Al4Se3O2 (C2/m)

Al4Se3O2 was modelled from In4Se3S2 (C2/m) by replacing In by Al, then replacing S by O.

Method
Structure relaxed by r2SCAN in a DFT program. Relaxed separately: PBEsol and the machine-learned potential PET-MAD-S 1.6.

Computing times, on virtual CPUs of a shared AMD EPYC server
Method | k-points | One run
r2SCAN | 9×9×9 | 3 min on 1 CPU
PBEsol | 9×9×9 | 2.3 min on 1 CPU
HSE06 | 9×9×9 | 76 s on 16 CPUs
PET-MAD-S 1.6 | n/a | under 1 s on 1 CPU
One run is the wall time to compute the 9-atom cell from scratch, at fixed geometry with those k-points, plus any analysis of its bands, orbitals and charges, which differs between methods.

The density of states is a broadened average over interpolated bands, and can be 20% or more from the value at the Fermi level itself.

Properties
Property | Method and value
Formation energy (eV/atom) | r2SCAN gives −1.371, PBEsol gives −1.293
Volume per atom (Å³) | r2SCAN gives 16.33, PBEsol gives 16.06, PET-MAD-S 1.6 gives 16.31
Bulk modulus (GPa) | PBEsol gives 78, PET-MAD-S 1.6 gives 69
Density of states at E_F (states/eV per atom) | r2SCAN gives 0.19, PBEsol gives 0.21
Shear modulus (GPa) | PBEsol gives 35, PET-MAD-S 1.6 gives 34
Debye temperature from elasticity (K) | PBEsol gives 375, PET-MAD-S 1.6 gives 370
Highest phonon at Γ (cm⁻¹) | r2SCAN gives 663, PBEsol gives 626, PET-MAD-S 1.6 gives 635

It has no band gap in r2SCAN. It has none in HSE06 either.

Stability
At 0 K, r2SCAN finds it unstable, with imaginary vibration at the zone centre (down to 73i cm⁻¹), though PBEsol finds no imaginary vibration at the zone centre.

Structure
The crystal is monoclinic, C2/m (No. 12), with a = 11.985 Å, b = 3.482 Å, c = 8.690 Å, β = 125.9°. Its sites are O 4i (0.3453, 0, 0.616); Se 2a (0, 0, 0), 4i (0.1543, 0, 0.750); Al 4i (0.2421, 0, 0.353), 4i (0.4654, 0, 0.192).